Sr6In2O (Fm-3m)

The starting structure is a calculated one from the Alexandria database (agm005776803).

Method
r2SCAN: meta-GGA DFT (our DFT code), gave the structure
HSE06: hybrid DFT (our DFT code), relaxed for itself
PBEsol: plane-wave DFT (our DFT code), relaxed for itself

Computing times, on virtual CPUs of a shared AMD EPYC server
Method | k-points | One run
r2SCAN (our DFT code) | 5×5×5 | 20 s on 1 CPU
r2SCAN (VASP) | 5×5×5 | not given
PBEsol (our DFT code) | 5×5×5 | 12 s on 1 CPU
MS-B86bl (VASP) | 5×5×5 | not given
r2SCAN (our DFT code, second run) | 5×5×5 | 15 s on 1 CPU
HSE06 (our DFT code) | 5×5×5 | 30 s on 6 CPUs
HSE12s (our DFT code) | 5×5×5 | 31 s on 6 CPUs
One run is the wall time to compute the 9-atom cell from scratch, at fixed geometry with those k-points, plus any analysis of its bands, orbitals and charges, which differs between methods.

A machine-learned potential finds that this structure, once disturbed, distorts and gains at least 19 meV per atom. HSE06 tends to make a metal's bands too wide and its moments too large, so a GGA is often nearer to measurement. The density of states is a broadened average over interpolated bands, and can be 20% or more from the value at the Fermi level itself. The k-mesh alone can make changes of about 3% in the density of states, so its trend here is hardly resolved.

Structure
The crystal is cubic (Fm-3m). Its primitive cell in fractional coordinates:
a, b, c = 7.55, 7.55, 7.55 Å; α, β, γ = 60°, 60°, 60°
O 0 0 0
Sr 0.7589 0.2411 0.2411
Sr 0.2411 0.7589 0.7589
Sr 0.2411 0.7589 0.2411
Sr 0.7589 0.2411 0.7589
Sr 0.2411 0.2411 0.7589
Sr 0.7589 0.7589 0.2411
In 0.25 0.25 0.25
In 0.75 0.75 0.75

Properties
Property | r2SCAN | HSE06 | PBEsol
Formation energy (eV/atom) | −0.900 | −0.795 | −0.810
Volume per atom (Å³) | 33.81 | 34.23 | 32.55
Bulk modulus (GPa) | n/a | n/a | 29
Density of states at E_F (states/eV per atom) | 1.12 | 1.01 | 1.21
Shear modulus (GPa) | n/a | n/a | 10
Highest phonon at Γ (cm⁻¹) | n/a | 253 | 257

It has no band gap in r2SCAN, and the states at the Fermi level are mainly In p and Sr d. It has none in HSE06 or HSE12s either.

Stability
At 0 K, PBEsol finds it unstable, with imaginary vibration at the zone centre (down to 38i cm⁻¹).